Relaxed structures: InSe

Biaxial strain was applied to InSe in the (0001) plane. Positive strain is tensile. The atoms and the rest of the lattice relaxed, so that the only stress is the imposed one.

InSe (P-6m2), -1.2% biaxial strain in the (0001) plane, relaxed in r2SCAN+D3(BJ) (VASP):
{"group": "P-6m2", "cell": {"a": 3.975, "c": 17.022}, "sites": [["In", "2g", 0, 0, 0.0818], ["In", "2h", "1/3", "2/3", 0.4182], ["Se", "2g", 0, 0, 0.3424], ["Se", "2i", "2/3", "1/3", 0.1576]]}

InSe (P-6m2), -1.2% biaxial strain in the (0001) plane, relaxed in rev-vdW-DF2 (VASP):
{"group": "P-6m2", "cell": {"a": 4.009, "c": 16.913}, "sites": [["In", "2g", 0, 0, 0.0828], ["In", "2h", "1/3", "2/3", 0.4172], ["Se", "2g", 0, 0, 0.3395], ["Se", "2i", "2/3", "1/3", 0.1606]]}

InSe (P-6m2), +1.2% biaxial strain in the (0001) plane, relaxed in r2SCAN+D3(BJ) (VASP):
{"group": "P-6m2", "cell": {"a": 4.072, "c": 16.712}, "sites": [["In", "2g", 0, 0, 0.0834], ["In", "2h", "1/3", "2/3", 0.4166], ["Se", "2g", 0, 0, 0.3426], ["Se", "2i", "2/3", "1/3", 0.1574]]}

InSe (P-6m2), +1.2% biaxial strain in the (0001) plane, relaxed in rev-vdW-DF2 (VASP):
{"group": "P-6m2", "cell": {"a": 4.106, "c": 16.559}, "sites": [["In", "2g", 0, 0, 0.0849], ["In", "2h", "1/3", "2/3", 0.4152], ["Se", "2g", 0, 0, 0.3392], ["Se", "2i", "2/3", "1/3", 0.1609]]}

InSe (P-6m2), +2.4% biaxial strain in the (0001) plane, relaxed in r2SCAN+D3(BJ) (VASP):
{"group": "P-6m2", "cell": {"a": 4.12, "c": 16.56}, "sites": [["In", "2g", 0, 0, 0.0843], ["In", "2h", "1/3", "2/3", 0.4157], ["Se", "2g", 0, 0, 0.3427], ["Se", "2i", "2/3", "1/3", 0.1573]]}

InSe (P-6m2), +2.4% biaxial strain in the (0001) plane, relaxed in rev-vdW-DF2 (VASP):
{"group": "P-6m2", "cell": {"a": 4.155, "c": 16.401}, "sites": [["In", "2g", 0, 0, 0.0858], ["In", "2h", "1/3", "2/3", 0.4142], ["Se", "2g", 0, 0, 0.3392], ["Se", "2i", "2/3", "1/3", 0.1608]]}

InSe (P-6m2), +2.4% biaxial strain in the (0001) plane, other dimensions held, relaxed in r2SCAN+D3(BJ) (VASP):
{"group": "P-6m2", "cell": {"a": 4.12, "c": 16.876}, "sites": [["In", "2g", 0, 0, 0.083], ["In", "2h", "1/3", "2/3", 0.417], ["Se", "2g", 0, 0, 0.345], ["Se", "2i", "2/3", "1/3", 0.1549]]}

InSe (P-6m2), +2.4% biaxial strain in the (0001) plane, other dimensions held, relaxed in rev-vdW-DF2 (VASP):
{"group": "P-6m2", "cell": {"a": 4.155, "c": 16.763}, "sites": [["In", "2g", 0, 0, 0.0842], ["In", "2h", "1/3", "2/3", 0.4158], ["Se", "2g", 0, 0, 0.3419], ["Se", "2i", "2/3", "1/3", 0.1581]]}
